Relaxed structures: Ba3ZrSnO7

One point defect at a time was put into Ba3ZrSnO7: O vacancy (next to 1 Sn and 1 Zr); O vacancy (next to 1 Sn); Ba vacancy (site 1 of 3). The perfect cell has 24 atoms. Its lattice was held, and the atoms relaxed.

Ba3ZrSnO7 (I4mm), relaxed in PBE (Quantum ESPRESSO):
{"group": "I4mm", "cell": {"a": 4.225, "c": 21.796}, "sites": [["Ba", "2a", 0, 0, 0.1862], ["Ba", "2a", 0, 0, 0.8159], ["Ba", "2a", 0, 0, 0.9984], ["O", "2a", 0, 0, 0.3073], ["O", "2a", 0, 0, 0.4987], ["O", "2a", 0, 0, 0.6927], ["O", "4b", 0, 0.5, 0.0962], ["O", "4b", 0, 0.5, 0.4042], ["Sn", "2a", 0, 0, 0.403], ["Zr", "2a", 0, 0, 0.5971]]}

Ba3ZrSnO7 (I4mm), relaxed in PBEsol (SIESTA):
{"group": "I4mm", "cell": {"a": 4.185, "c": 21.566}, "sites": [["Ba", "2a", 0, 0, 0.1858], ["Ba", "2a", 0, 0, 0.8159], ["Ba", "2a", 0, 0, 0.9983], ["O", "2a", 0, 0, 0.3063], ["O", "2a", 0, 0, 0.4991], ["O", "2a", 0, 0, 0.6933], ["O", "4b", 0, 0.5, 0.0962], ["O", "4b", 0, 0.5, 0.4045], ["Sn", "2a", 0, 0, 0.4027], ["Zr", "2a", 0, 0, 0.5972]]}

A neutral O vacancy (next to 1 Sn and 1 Zr) in Ba3ZrSnO7 (I4mm), 24-atom cell, relaxed in PBE (Quantum ESPRESSO):
23
Lattice="4.2245 4.2245 0 4.2245 -4.2245 0 -2.1123 -2.1123 -10.8981" pbc="T T T"
O 2.146 -4.227 -8.875
O -0.002 -2.079 -8.875
O 4.227 -2.146 -8.875
O 2.079 0.002 -8.875
Zr 4.225 0 -8.85
Zr 0 0 -8.653
Ba 2.112 -2.112 -6.82
O 4.225 0 -6.752
O 0 0 -6.676
Ba 2.112 2.112 -6.74
O 2.112 -2.112 -4.297
O 2.112 2.112 -4.126
Ba 4.225 0 -3.971
Ba 0 0 -3.924
Sn 2.112 -2.112 -2.161
O 4.166 -2.112 -2.09
O 2.113 -0.059 -2.09
O 6.336 0.059 -2.09
O 4.283 2.112 -2.09
Sn 2.112 2.112 -1.931
Ba 0 0 -0.08
Ba 4.225 0 -0.101
O 2.112 -2.112 -0.004

A neutral O vacancy (next to 1 Sn and 1 Zr) in Ba3ZrSnO7 (I4mm), 24-atom cell, relaxed in PBEsol (SIESTA):
23
Lattice="4.1853 4.1853 0 4.1853 -4.1853 0 -2.0927 -2.0927 -10.7831" pbc="T T T"
O 2.124 -4.187 -8.79
O -0.002 -2.062 -8.79
O 4.187 -2.124 -8.79
O 2.062 0.002 -8.79
Zr 4.185 0 -8.752
Zr 0 0 -8.578
Ba 2.093 -2.093 -6.763
O 4.185 0 -6.668
Ba 2.093 2.093 -6.673
O 0 0 -6.601
O 2.093 -2.093 -4.266
O 2.093 2.093 -4.09
Ba 0 0 -3.885
Ba 4.185 0 -3.924
Sn 2.093 -2.093 -2.14
O 4.135 -2.092 -2.062
O 2.093 -0.05 -2.062
O 6.278 0.05 -2.062
O 4.235 2.092 -2.062
Sn 2.093 2.093 -1.875
Ba 0 0 -0.077
Ba 4.185 0 -0.095
O 2.093 -2.093 -0.006

A neutral O vacancy (next to 1 Sn) in Ba3ZrSnO7 (I4mm), 24-atom cell, relaxed in PBE (Quantum ESPRESSO):
23
Lattice="4.2245 4.2245 0 4.2245 -4.2245 0 -2.1123 -2.1123 -10.8981" pbc="T T T"
O 4.225 0 -10.868
O 2.115 -4.24 -8.775
O -0.015 -2.11 -8.775
O 4.24 -2.115 -8.775
Zr 0 0 -8.817
O 2.11 0.015 -8.775
Zr 4.225 0 -8.785
Ba 2.112 2.112 -6.957
Ba 2.112 -2.112 -6.825
O 0 0 -6.68
O 4.225 0 -6.653
O 2.112 -2.112 -4.223
Ba 0 0 -3.966
Ba 4.225 0 -3.957
Sn 2.112 2.112 -2.237
Sn 2.112 -2.112 -2.1
O 4.178 -2.112 -2.075
O 2.112 -0.047 -2.075
O 6.337 0.047 -2.075
O 4.271 2.112 -2.075
Ba 0 0 -0.079
Ba 4.225 0 -0.066
O 2.112 2.112 -0.058

A neutral O vacancy (next to 1 Sn) in Ba3ZrSnO7 (I4mm), 24-atom cell, relaxed in PBEsol (SIESTA):
23
Lattice="4.1853 4.1853 0 4.1853 -4.1853 0 -2.0927 -2.0927 -10.7831" pbc="T T T"
O 4.185 0 -10.751
O 2.095 -4.201 -8.68
O -0.015 -2.091 -8.68
O 4.201 -2.095 -8.68
Zr 0 0 -8.734
O 2.091 0.015 -8.68
Zr 4.185 0 -8.686
Ba 2.093 2.093 -6.874
Ba 2.093 -2.093 -6.766
O 0 0 -6.596
O 4.185 0 -6.567
O 2.093 -2.093 -4.195
Ba 0 0 -3.928
Ba 4.185 0 -3.914
Sn 2.093 2.093 -2.254
Sn 2.093 -2.093 -2.082
O 4.146 -2.093 -2.044
O 2.093 -0.04 -2.044
O 6.278 0.04 -2.044
O 4.225 2.093 -2.044
Ba 0 0 -0.08
Ba 4.185 0 -0.07
O 2.093 2.093 -0.059

A neutral Ba vacancy (site 1 of 3) in Ba3ZrSnO7 (I4mm), 24-atom cell, spin-polarized, relaxed in PBE (Quantum ESPRESSO):
23
Lattice="4.2245 4.2245 0 4.2245 -4.2245 0 -2.1123 -2.1123 -10.8981" pbc="T T T"
Ba 2.112 2.112 -10.823
O 2.112 -4.162 -8.883
O 0.063 -2.113 -8.883
O 4.162 -2.112 -8.883
O 2.113 -0.063 -8.883
Zr 0 0 -8.686
Zr 4.225 0 -8.685
Ba 2.112 -2.112 -6.822
O 0 0 -6.706
O 4.225 0 -6.706
O 2.112 -2.112 -4.197
Ba 0 0 -4.084
Ba 4.225 0 -4.095
O 2.112 2.112 -4.095
Sn 2.112 -2.112 -2.118
O 4.217 -2.111 -2.084
O 2.113 -0.007 -2.084
O 6.336 0.007 -2.084
Sn 2.112 2.112 -2.07
O 4.232 2.111 -2.084
O 2.112 -2.112 -0.039
Ba 4.225 0 -0.025
O 2.112 2.112 -0.026

A neutral Ba vacancy (site 1 of 3) in Ba3ZrSnO7 (I4mm), 24-atom cell, spin-polarized, relaxed in PBEsol (SIESTA):
23
Lattice="4.1853 4.1853 0 4.1853 -4.1853 0 -2.0927 -2.0927 -10.7831" pbc="T T T"
Ba 2.093 2.093 -10.738
O 2.092 -4.119 -8.792
O 0.066 -2.093 -8.792
O 4.119 -2.092 -8.792
O 2.093 -0.066 -8.792
Zr 0 0 -8.601
Zr 4.185 0 -8.6
Ba 2.093 -2.093 -6.754
O 0 0 -6.62
O 4.185 0 -6.619
O 2.093 -2.093 -4.174
O 2.093 2.093 -4.086
Ba 0 0 -4.024
Ba 4.185 0 -4.033
Sn 2.093 -2.093 -2.096
O 4.178 -2.094 -2.055
O 2.092 -0.007 -2.055
O 6.279 0.007 -2.055
Sn 2.093 2.093 -2.058
O 4.192 2.094 -2.055
O 2.093 -2.093 -0.018
Ba 4.185 0 -0.032
O 2.093 2.093 -0.011
